KNi2Te2 (I4/mmm)

This crystal was built from KCo2S2 (I4/mmm) by replacing Co by Ni, then replacing S by Te.

Our DFT code relaxed the cell in PBEsol, with our DFT code's soft PAW datasets, plane waves to 420 eV, Gaussian smearing of 0.1 eV. A copy was also relaxed with the hybrid HSE06 (our DFT code) and r2SCAN (our DFT code).

Computing times, on virtual CPUs of a shared AMD EPYC server
Method | k-points | One run
PBEsol (our DFT code) | 10×10×10 | 32 s on 1 CPU
r2SCAN (our DFT code) | 10×10×10 | 31 s on 1 CPU
HSE06 (our DFT code) | 8×8×8 | 40 s on 8 CPUs
PBEsol+DMFT (w2dynamics) | 10×10×10 | not given
One run is the wall time to compute the 5-atom cell from scratch, at fixed geometry with those k-points, plus any analysis of its bands, orbitals and charges, which differs between methods. DMFT's k-points and times are for primitive cells, which can have fewer atoms, and one run covers its bands and all the iterations of its loop.

The properties listed below are for a state with no moment on Ni. HSE06 tends to make a metal's bands too wide and its moments too large, so a GGA is often nearer to measurement. The density of states is a broadened average over interpolated bands, and can be 20% or more from the value at the Fermi level itself.

The crystal is tetragonal (I4/mmm). Its primitive cell in extended XYZ format, in Å:
5
Lattice="-4.0445 0 0 0 4.0445 0 2.0223 -2.0223 -7.0146" pbc="T T T"
Te -2.022 2.022 -2.044
Te 0 0 -4.971
K 0 0 0
Ni -2.022 0 -3.507
Ni 0 2.022 -3.507

Formation energy (eV/atom): PBEsol gives −0.383, HSE06 gives −0.420, r2SCAN gives −0.443
Volume per atom (Å³): PBEsol gives 22.95, HSE06 gives 23.82, r2SCAN gives 23.91
Bulk modulus (GPa): PBEsol gives 38
Density of states at E_F (states/eV per atom): PBEsol gives 0.95, HSE06 gives 0.58, r2SCAN gives 0.97
Shear modulus (GPa): PBEsol gives 11
Debye temperature from elasticity (K): PBEsol gives 160
Highest phonon at Γ (cm⁻¹): PBEsol gives 221, HSE06 gives 206, r2SCAN gives 214

It has no band gap in PBEsol, and the states at the Fermi level are mainly Ni d. It has none in HSE06 either. The machine-learned potential SevenNet-l3i5 has no result, as it relaxes the crystal to another structure. Dynamical mean-field theory (PBEsol+DMFT in w2dynamics; U = 8.5 eV and J = 0.93 eV on Ni d; a static U of 2 eV on Te p) describes the paramagnet at 600 K. Such results depend on U and J, and some true Mott insulators stay metals. The paramagnet is a Fermi liquid. It has a mass enhancement of 1.6 and no large unscreened d moment.

At 0 K, PBEsol finds no imaginary vibration at the zone centre, though local-orbital LDA in the program CP2K finds almost no stiffness against one strain.